Relaxed structures: HfPtSi2

In HfPtSi2, every Hf atom was replaced by Ti, Zr or Ta. Each began in the structure of HfPtSi2, and the atoms and the lattice relaxed within its symmetry.

TiPtSi2 (Pmn21), held on the lattice of HfPtSi2, relaxed in PBEsol (VASP):
{"group": "Pmn2_1", "cell": {"a": 4.076, "b": 5.696, "c": 5.241}, "sites": [["Pt", "2a", 0, 0.897, 0.8639], ["Si", "2a", 0, 0.2811, 0.1434], ["Si", "2a", 0, 0.8344, 0.3541], ["Ti", "2a", 0, 0.4121, 0.6385]]}
